Relaxed structures: CeFeGe3

Hydrostatic pressure was applied to CeFeGe3. The atoms and the lattice relaxed at each pressure.

CeFeGe3 (I4mm), relaxed in r2SCAN (our DFT code):
{"group": "I4mm", "cell": {"a": 4.261, "c": 9.888}, "sites": [["Ce", "2a", 0, 0, 0.0009], ["Fe", "2a", 0, 0, 0.6746], ["Ge", "2a", 0, 0, 0.4481], ["Ge", "4b", 0, 0.5, 0.2652]]}

CeFeGe3 (I4mm), relaxed in PBEsol (our DFT code):
{"group": "I4mm", "cell": {"a": 4.23, "c": 9.808}, "sites": [["Ce", "2a", 0, 0, 0.0029], ["Fe", "2a", 0, 0, 0.6739], ["Ge", "2a", 0, 0, 0.4465], ["Ge", "4b", 0, 0.5, 0.2654]]}

CeFeGe3 (I4mm), relaxed in LDA (GPAW):
{"group": "I4mm", "cell": {"a": 4.202, "c": 9.728}, "sites": [["Ce", "2a", 0, 0, 0.003], ["Fe", "2a", 0, 0, 0.6743], ["Ge", "2a", 0, 0, 0.4468], ["Ge", "4b", 0, 0.5, 0.265]]}

CeFeGe3 (I4mm), relaxed in SCAN+rVV10 (VASP):
{"group": "I4mm", "cell": {"a": 4.223, "c": 9.779}, "sites": [["Ce", "2a", 0, 0, 0.0023], ["Fe", "2a", 0, 0, 0.6743], ["Ge", "2a", 0, 0, 0.4473], ["Ge", "4b", 0, 0.5, 0.2651]]}

CeFeGe3 (I4mm), relaxed in HSE06 (our DFT code):
{"group": "I4mm", "cell": {"a": 4.228, "c": 9.796}, "sites": [["Ce", "2a", 0, 0, 0.0001], ["Fe", "2a", 0, 0, 0.6754], ["Ge", "2a", 0, 0, 0.449], ["Ge", "4b", 0, 0.5, 0.2648]]}

CeFeGe3 (I4mm), at 2.5 GPa, relaxed in r2SCAN (our DFT code):
{"group": "I4mm", "cell": {"a": 4.231, "c": 9.811}, "sites": [["Ce", "2a", 0, 0, 0.0023], ["Fe", "2a", 0, 0, 0.6738], ["Ge", "2a", 0, 0, 0.4467], ["Ge", "4b", 0, 0.5, 0.2656]]}

CeFeGe3 (I4mm), at 2.5 GPa, relaxed in PBEsol (our DFT code):
{"group": "I4mm", "cell": {"a": 4.202, "c": 9.735}, "sites": [["Ce", "2a", 0, 0, 0.0042], ["Fe", "2a", 0, 0, 0.6732], ["Ge", "2a", 0, 0, 0.4453], ["Ge", "4b", 0, 0.5, 0.2657]]}

CeFeGe3 (I4mm), at 2.5 GPa, relaxed in LDA (GPAW):
{"group": "I4mm", "cell": {"a": 4.175, "c": 9.659}, "sites": [["Ce", "2a", 0, 0, 0.0043], ["Fe", "2a", 0, 0, 0.6735], ["Ge", "2a", 0, 0, 0.4457], ["Ge", "4b", 0, 0.5, 0.2653]]}

CeFeGe3 (I4mm), at 2.5 GPa, relaxed in SCAN+rVV10 (VASP):
{"group": "I4mm", "cell": {"a": 4.197, "c": 9.692}, "sites": [["Ce", "2a", 0, 0, 0.0042], ["Fe", "2a", 0, 0, 0.6735], ["Ge", "2a", 0, 0, 0.4452], ["Ge", "4b", 0, 0.5, 0.2656]]}

CeFeGe3 (I4mm), at 5 GPa, relaxed in r2SCAN (our DFT code):
{"group": "I4mm", "cell": {"a": 4.204, "c": 9.742}, "sites": [["Ce", "2a", 0, 0, 0.0035], ["Fe", "2a", 0, 0, 0.6731], ["Ge", "2a", 0, 0, 0.4456], ["Ge", "4b", 0, 0.5, 0.2659]]}

CeFeGe3 (I4mm), at 5 GPa, relaxed in PBEsol (our DFT code):
{"group": "I4mm", "cell": {"a": 4.175, "c": 9.67}, "sites": [["Ce", "2a", 0, 0, 0.0053], ["Fe", "2a", 0, 0, 0.6725], ["Ge", "2a", 0, 0, 0.4443], ["Ge", "4b", 0, 0.5, 0.266]]}

CeFeGe3 (I4mm), at 5 GPa, relaxed in LDA (GPAW):
{"group": "I4mm", "cell": {"a": 4.15, "c": 9.598}, "sites": [["Ce", "2a", 0, 0, 0.0053], ["Fe", "2a", 0, 0, 0.6729], ["Ge", "2a", 0, 0, 0.4447], ["Ge", "4b", 0, 0.5, 0.2656]]}

CeFeGe3 (I4mm), at 5 GPa, relaxed in SCAN+rVV10 (VASP):
{"group": "I4mm", "cell": {"a": 4.171, "c": 9.633}, "sites": [["Ce", "2a", 0, 0, 0.0051], ["Fe", "2a", 0, 0, 0.673], ["Ge", "2a", 0, 0, 0.4443], ["Ge", "4b", 0, 0.5, 0.2659]]}

CeFeGe3 (I4mm), at 7.5 GPa, relaxed in r2SCAN (our DFT code):
{"group": "I4mm", "cell": {"a": 4.179, "c": 9.68}, "sites": [["Ce", "2a", 0, 0, 0.0045], ["Fe", "2a", 0, 0, 0.6725], ["Ge", "2a", 0, 0, 0.4446], ["Ge", "4b", 0, 0.5, 0.2662]]}

CeFeGe3 (I4mm), at 7.5 GPa, relaxed in PBEsol (our DFT code):
{"group": "I4mm", "cell": {"a": 4.151, "c": 9.611}, "sites": [["Ce", "2a", 0, 0, 0.0062], ["Fe", "2a", 0, 0, 0.6719], ["Ge", "2a", 0, 0, 0.4434], ["Ge", "4b", 0, 0.5, 0.2663]]}

CeFeGe3 (I4mm), at 7.5 GPa, relaxed in LDA (GPAW):
{"group": "I4mm", "cell": {"a": 4.127, "c": 9.543}, "sites": [["Ce", "2a", 0, 0, 0.0062], ["Fe", "2a", 0, 0, 0.6723], ["Ge", "2a", 0, 0, 0.4438], ["Ge", "4b", 0, 0.5, 0.2659]]}

CeFeGe3 (I4mm), at 7.5 GPa, relaxed in SCAN+rVV10 (VASP):
{"group": "I4mm", "cell": {"a": 4.147, "c": 9.585}, "sites": [["Ce", "2a", 0, 0, 0.0057], ["Fe", "2a", 0, 0, 0.6724], ["Ge", "2a", 0, 0, 0.4437], ["Ge", "4b", 0, 0.5, 0.2661]]}

CeFeGe3 (I4mm), at 7.5 GPa, relaxed in HSE06 (our DFT code):
{"group": "I4mm", "cell": {"a": 4.15, "c": 9.618}, "sites": [["Ce", "2a", 0, 0, 0.0034], ["Fe", "2a", 0, 0, 0.6734], ["Ge", "2a", 0, 0, 0.4461], ["Ge", "4b", 0, 0.5, 0.2656]]}
